Relaxed structures: Rh3Si2

The outermost plane of Rh on both faces of a (0001) film of Rh3Si2 was replaced by Co, Ni or Pt. The film has 10 atoms in its cell. They relaxed, at the in-plane lattice that an earlier step gave it.

A (0001) film of Rh3Si2, about 10 Å thick, relaxed in PBEsol (VASP):
10
Lattice="3.9669 0 0 -1.9834 3.4354 0 0 0 21.3307" pbc="T T F"
Rh 1.983 1.145 6.644
Si 0 2.29 7.174
Rh 0 0 8.162
Si 1.983 1.145 9.12
Rh 0 2.29 9.801
Rh 1.983 1.145 11.53
Si 0 2.29 12.211
Rh 0 0 13.169
Si 1.983 1.145 14.157
Rh 0 2.29 14.687

A (0001) film of Rh3Si2, about 10 Å thick, with Co for the outermost Rh, spin-polarized, relaxed in PBEsol (VASP):
10
Lattice="3.9669 0 0 -1.9834 3.4354 0 0 0 21.115" pbc="T T F"
Co 1.983 1.145 6.725
Si 0 2.29 7.085
Rh 0 0 8.006
Si 1.983 1.145 9.025
Rh 0 2.29 9.688
Rh 1.983 1.145 11.427
Si 0 2.29 12.09
Rh 0 0 13.109
Si 1.983 1.145 14.03
Co 0 2.29 14.39

A (0001) film of Rh3Si2, about 10 Å thick, with Ni for the outermost Rh, relaxed in PBEsol (VASP):
10
Lattice="3.9669 0 0 -1.9834 3.4354 0 0 0 21.115" pbc="T T F"
Ni 1.983 1.145 6.761
Si 0 2.29 7.062
Rh 0 0 7.954
Si 1.983 1.145 9.061
Rh 0 2.29 9.661
Rh 1.983 1.145 11.454
Si 0 2.29 12.054
Rh 0 0 13.161
Si 1.983 1.145 14.053
Ni 0 2.29 14.354

A (0001) film of Rh3Si2, about 10 Å thick, with Pt for the outermost Rh, relaxed in PBEsol (VASP):
10
Lattice="3.9669 0 0 -1.9834 3.4354 0 0 0 21.115" pbc="T T F"
Pt 1.983 1.145 6.523
Si 0 2.29 7.016
Rh 0 0 7.997
Si 1.983 1.145 9.072
Rh 0 2.29 9.649
Rh 1.983 1.145 11.466
Si 0 2.29 12.043
Rh 0 0 13.118
Si 1.983 1.145 14.099
Pt 0 2.29 14.592
